Relaxed structures: ZrAg2

In ZrAg2, every Ag atom was replaced by Cd or Au. Each began in the structure of ZrAg2, and the atoms and the lattice relaxed within its symmetry.

ZrAg2 (I4/mmm), relaxed in PBEsol (Quantum ESPRESSO):
{"group": "I4/mmm", "cell": {"a": 3.512, "c": 8.907}, "sites": [["Ag", "4e", 0, 0, 0.3277], ["Zr", "2a", 0, 0, 0]]}

ZrCd2 (I4/mmm), relaxed in PBEsol (Quantum ESPRESSO):
{"group": "I4/mmm", "cell": {"a": 3.101, "c": 12.757}, "sites": [["Cd", "4e", 0, 0, 0.3312], ["Zr", "2a", 0, 0, 0]]}

ZrCd2 (I4/mmm), held on the lattice of ZrAg2, relaxed in PBEsol (Quantum ESPRESSO):
{"group": "I4/mmm", "cell": {"a": 3.512, "c": 8.907}, "sites": [["Cd", "4e", 0, 0, 0.3298], ["Zr", "2a", 0, 0, 0]]}
